Relaxed structures: PdAs2

Sheets with different numbers of (001) layers were taken from layered PdAs2, stacked as in the bulk. Each sheet stands free in vacuum, and its atoms and in-plane lattice relaxed.

A sheet of PdAs2 (I4/mmm), 1 layer, relaxed in PBE+D3(BJ) (GPAW):
3
Lattice="2.8362 0 0 0 2.8362 0 0 0 16.3761" pbc="T T F"
As 1.418 1.418 6.357
Pd 0 0 8.188
As 1.418 1.418 10.02

A sheet of PdAs2 (I4/mmm), 2 layers, relaxed in PBE+D3(BJ) (GPAW):
6
Lattice="2.8622 0 0 0 2.8622 0 0 0 22.0804" pbc="T T F"
As 1.431 1.431 6.077
Pd 0 0 7.915
As 1.431 1.431 9.697
As 0 0 12.383
Pd 1.431 1.431 14.165
As 0 0 16.004

A sheet of PdAs2 (I4/mmm), 3 layers, relaxed in PBE+D3(BJ) (GPAW):
9
Lattice="2.932 0 0 0 2.932 0 0 0 27.7848" pbc="T T F"
As 1.466 1.466 6.262
Pd 0 0 8.014
As 1.466 1.466 9.744
As 0 0 12.162
Pd 1.466 1.466 13.892
As 0 0 15.622
As 1.466 1.466 18.04
Pd 0 0 19.771
As 1.466 1.466 21.523

A sheet of PdAs2 (I4/mmm), 5 layers, relaxed in PBE+D3(BJ) (VASP):
15
Lattice="2.9554 0 0 0 2.9554 0 0 0 39.1934" pbc="T T F"
As 1.478 1.478 6.274
Pd 0 0 7.996
As 1.478 1.478 9.707
As 0 0 12.084
Pd 1.478 1.478 13.785
As 0 0 15.507
As 1.478 1.478 17.877
Pd 0 0 19.597
As 1.478 1.478 21.317
As 0 0 23.686
Pd 1.478 1.478 25.408
As 0 0 27.109
As 1.478 1.478 29.487
Pd 0 0 31.197
As 1.478 1.478 32.919
